Relaxed structures: CdHgO2

In CdHgO2, every Hg atom was replaced by Mg or Zn. Each began in the structure of CdHgO2, and the atoms and the lattice relaxed within its symmetry.

CdHgO2 (P63/mmc), relaxed in PBEsol (VASP):
{"group": "P6_3/mmc", "cell": {"a": 3.492, "c": 12.465}, "sites": [["Cd", "2a", 0, 0, 0], ["Hg", "2c", "1/3", "2/3", 0.25], ["O", "4f", "1/3", "2/3", 0.0905]]}

CdHgO2 (P63/mmc), relaxed in PBEsol+U (our DFT code):
{"group": "P6_3/mmc", "cell": {"a": 3.481, "c": 12.382}, "sites": [["Cd", "2a", 0, 0, 0], ["Hg", "2c", "1/3", "2/3", 0.25], ["O", "4f", "1/3", "2/3", 0.0909]]}

CdHgO2 (P63/mmc), relaxed in SCAN+rVV10 (VASP):
{"group": "P6_3/mmc", "cell": {"a": 3.473, "c": 12.481}, "sites": [["Cd", "2a", 0, 0, 0], ["Hg", "2c", "1/3", "2/3", 0.25], ["O", "4f", "1/3", "2/3", 0.0912]]}

CdHgO2 (P63/mmc), relaxed in MS2 (VASP):
{"group": "P6_3/mmc", "cell": {"a": 3.5, "c": 12.511}, "sites": [["Cd", "2a", 0, 0, 0], ["Hg", "2c", "1/3", "2/3", 0.25], ["O", "4f", "1/3", "2/3", 0.0908]]}

CdHgO2 (P63/mmc), relaxed in r2SCANh (our DFT code):
{"group": "P6_3/mmc", "cell": {"a": 3.483, "c": 12.42}, "sites": [["Cd", "2a", 0, 0, 0], ["Hg", "2c", "1/3", "2/3", 0.25], ["O", "4f", "1/3", "2/3", 0.0918]]}

CdMgO2 (P63/mmc), unstable to distortion according to a learned potential, relaxed in PBEsol (VASP):
{"group": "P6_3/mmc", "cell": {"a": 3.478, "c": 11.98}, "sites": [["Cd", "2a", 0, 0, 0], ["Mg", "2c", "1/3", "2/3", 0.25], ["O", "4f", "1/3", "2/3", 0.0977]]}

CdMgO2 (P63/mmc), unstable to distortion according to a learned potential, relaxed in PBEsol+U (our DFT code):
{"group": "P6_3/mmc", "cell": {"a": 3.469, "c": 11.95}, "sites": [["Cd", "2a", 0, 0, 0], ["Mg", "2c", "1/3", "2/3", 0.25], ["O", "4f", "1/3", "2/3", 0.0974]]}

CdMgO2 (P63/mmc), unstable to distortion according to a learned potential, relaxed in SCAN+rVV10 (VASP):
{"group": "P6_3/mmc", "cell": {"a": 3.47, "c": 11.972}, "sites": [["Cd", "2a", 0, 0, 0], ["Mg", "2c", "1/3", "2/3", 0.25], ["O", "4f", "1/3", "2/3", 0.0989]]}

CdMgO2 (P63/mmc), unstable to distortion according to a learned potential, relaxed in MS2 (VASP):
{"group": "P6_3/mmc", "cell": {"a": 3.487, "c": 11.998}, "sites": [["Cd", "2a", 0, 0, 0], ["Mg", "2c", "1/3", "2/3", 0.25], ["O", "4f", "1/3", "2/3", 0.0985]]}

CdMgO2 (P63/mmc), unstable to distortion according to a learned potential, relaxed in r2SCANh (our DFT code):
{"group": "P6_3/mmc", "cell": {"a": 3.482, "c": 11.943}, "sites": [["Cd", "2a", 0, 0, 0], ["Mg", "2c", "1/3", "2/3", 0.25], ["O", "4f", "1/3", "2/3", 0.0991]]}

CdMgO2 (P63/mmc), unstable to distortion according to a learned potential, relaxed in HSE06 (our DFT code):
{"group": "P6_3/mmc", "cell": {"a": 3.502, "c": 11.949}, "sites": [["Cd", "2a", 0, 0, 0], ["Mg", "2c", "1/3", "2/3", 0.25], ["O", "4f", "1/3", "2/3", 0.0992]]}

CdZnO2 (P63/mmc), unstable to distortion according to a learned potential, relaxed in r2SCAN (our DFT code):
{"group": "P6_3/mmc", "cell": {"a": 3.466, "c": 11.645}, "sites": [["Cd", "2a", 0, 0, 0], ["O", "4f", "1/3", "2/3", 0.1], ["Zn", "2c", "1/3", "2/3", 0.25]]}

CdZnO2 (P63/mmc), unstable to distortion according to a learned potential, relaxed in PBEsol (VASP):
{"group": "P6_3/mmc", "cell": {"a": 3.47, "c": 11.635}, "sites": [["Cd", "2a", 0, 0, 0], ["O", "4f", "1/3", "2/3", 0.099], ["Zn", "2c", "1/3", "2/3", 0.25]]}

CdZnO2 (P63/mmc), unstable to distortion according to a learned potential, relaxed in PBEsol+U (our DFT code):
{"group": "P6_3/mmc", "cell": {"a": 3.46, "c": 11.665}, "sites": [["Cd", "2a", 0, 0, 0], ["O", "4f", "1/3", "2/3", 0.0982], ["Zn", "2c", "1/3", "2/3", 0.25]]}

CdZnO2 (P63/mmc), unstable to distortion according to a learned potential, relaxed in MS2 (VASP):
{"group": "P6_3/mmc", "cell": {"a": 3.476, "c": 11.656}, "sites": [["Cd", "2a", 0, 0, 0], ["O", "4f", "1/3", "2/3", 0.0998], ["Zn", "2c", "1/3", "2/3", 0.25]]}

CdZnO2 (P63/mmc), unstable to distortion according to a learned potential, relaxed in r2SCANh (our DFT code):
{"group": "P6_3/mmc", "cell": {"a": 3.459, "c": 11.63}, "sites": [["Cd", "2a", 0, 0, 0], ["O", "4f", "1/3", "2/3", 0.1001], ["Zn", "2c", "1/3", "2/3", 0.25]]}

CdZnO2 (P63/mmc), unstable to distortion according to a learned potential, relaxed in HSE06 (our DFT code):
{"group": "P6_3/mmc", "cell": {"a": 3.493, "c": 11.64}, "sites": [["Cd", "2a", 0, 0, 0], ["O", "4f", "1/3", "2/3", 0.0997], ["Zn", "2c", "1/3", "2/3", 0.25]]}
